Relaxed structures: TaNb3O8

Films of TaNb3O8 with (010) faces were cut to different thicknesses. Each has the bulk's composition, and bare surfaces. Indices refer to the conventional cell of the ordered crystal (Cmmm). On the tetragonal axes of the simpler crystal in which Nb and Ta aren't told apart, (010) is of the type {110}. The in-plane lattice was held at the bulk's, and all atoms relaxed.

TaNb3O8 (Cmmm), relaxed in PBE (GPAW):
{"group": "Cmmm", "cell": {"a": 6.985, "b": 7.004, "c": 5.859}, "sites": [["Nb", "2b", 0, 0.5, 0], ["Nb", "4k", 0, 0, 0.2401], ["O", "4i", 0, 0.2148, 0], ["O", "4j", 0, 0.2096, 0.5], ["O", "8o", 0.2093, 0.5, 0.2546], ["Ta", "2c", 0, 0.5, 0.5]]}

The (010) surface of TaNb3O8 (Cmmm), 3.5 Å film, relaxed in PBE (GPAW):
12
Lattice="5.8589 0 0 0 6.9853 0 0 0 16.0078" pbc="T T F"
O 0 3.493 6.724
O 2.929 3.493 6.724
Nb 0 0 8.004
Ta 2.929 0 8.004
O 1.474 1.367 8.004
O 4.385 1.367 8.004
Nb 1.465 3.493 8.004
Nb 4.394 3.493 8.004
O 1.474 5.618 8.004
O 4.385 5.618 8.004
O 0 3.493 9.284
O 2.929 3.493 9.284

The (010) surface of TaNb3O8 (Cmmm), 7.0 Å film, relaxed in PBE (GPAW):
24
Lattice="5.8589 0 0 0 6.9853 0 0 0 19.5095" pbc="T T F"
O 0 3.493 6.483
O 2.929 3.493 6.477
Nb 1.466 3.493 7.655
Nb 4.393 3.493 7.655
O 1.493 1.392 7.861
O 4.366 1.392 7.861
O 1.493 5.593 7.861
O 4.366 5.593 7.861
Nb 0 0 8.368
Ta 2.929 0 8.353
O 0 3.493 9.235
O 2.929 3.493 9.245
O 0 0 10.275
O 2.929 0 10.265
Nb 0 3.493 11.142
Ta 2.929 3.493 11.156
O 1.493 2.1 11.648
O 4.366 2.1 11.648
O 1.493 4.885 11.648
O 4.366 4.885 11.648
Nb 1.466 0 11.854
Nb 4.393 0 11.854
O 0 0 13.026
O 2.929 0 13.033

The (010) surface of TaNb3O8 (Cmmm), 10.5 Å film, relaxed in PBE (GPAW):
36
Lattice="5.8589 0 0 0 6.9853 0 0 0 23.0113" pbc="T T F"
O 0 3.493 6.709
O 2.929 3.493 6.71
O 1.507 1.402 7.781
O 4.352 1.402 7.781
O 1.507 5.583 7.781
O 4.352 5.583 7.781
Nb 1.465 3.493 7.895
Nb 4.394 3.493 7.895
Nb 0 0 8.051
Ta 2.929 0 8.227
O 0 3.493 9.407
O 2.929 3.493 9.421
O 0 0 9.922
O 2.929 0 10.086
Nb 1.287 0 11.506
Nb 4.572 0 11.506
O 1.509 2.05 11.506
O 4.35 2.05 11.506
Nb 0 3.493 11.506
Ta 2.929 3.493 11.506
O 1.509 4.935 11.506
O 4.35 4.935 11.506
O 2.929 0 12.925
O 0 0 13.089
O 0 3.493 13.604
O 2.929 3.493 13.59
Ta 2.929 0 14.784
Nb 0 0 14.961
Nb 1.465 3.493 15.117
Nb 4.394 3.493 15.117
O 1.507 1.402 15.231
O 4.352 1.402 15.231
O 1.507 5.583 15.231
O 4.352 5.583 15.231
O 0 3.493 16.302
O 2.929 3.493 16.302
